Crystal record: CuSbSn (R-3m)

This crystal was derived from CuInSn (R-3m) by replacing In by Sb.

Structure relaxed by PBEsol in the program VASP. Relaxed separately: the machine-learned potential PET-OMat-S and SOGGA11 (VASP).

Computing times, on virtual CPUs of a shared Intel Xeon server
Method | k-points | One run
PBEsol (VASP) | 10×10×10 | 3 min on 2 CPUs
SOGGA11 (VASP) | 10×10×10 | 4.7 min on 2 CPUs
HSE06 (VASP) | 6×6×6 | 49 min on 16 CPUs
PET-OMat-S | n/a | under 1 s on 1 CPU
One run is the wall time to compute the 6-atom cell from scratch, at fixed geometry with those k-points, plus any analysis of its bands, orbitals and charges, which differs between methods.

SOGGA11 is a GGA of the Minnesota family, which keeps the gradient expansion to second order and was otherwise fitted to molecules.

The crystal is trigonal (R-3m). Its primitive cell in POSCAR format:
CuSbSn
1.0
-4.5326 0 0
2.2663 -3.9254 0
2.2663 1.3085 7.5575
Cu Sb Sn
2 2 2
Direct
0.5023 0.2512 0.7535
0.4977 0.7488 0.2465
0.7549 0.3775 0.1324
0.2451 0.6225 0.8676
0.252 0.126 0.3779
0.748 0.874 0.6221

Property | Method and value
Formation energy (eV/atom) | PBEsol gives 0.047, PET-OMat-S gives 0.058, SOGGA11 gives −0.026
Volume per atom (Å³) | PBEsol gives 22.41, PET-OMat-S gives 23.44, SOGGA11 gives 23.61

It has no band gap in PBEsol. r2SCAN in the program VASP has no result, as it relaxes the crystal to another structure.

At 0 K, PET-OMat-S finds almost no stiffness against one strain. In PBEsol it is unstable against its elements.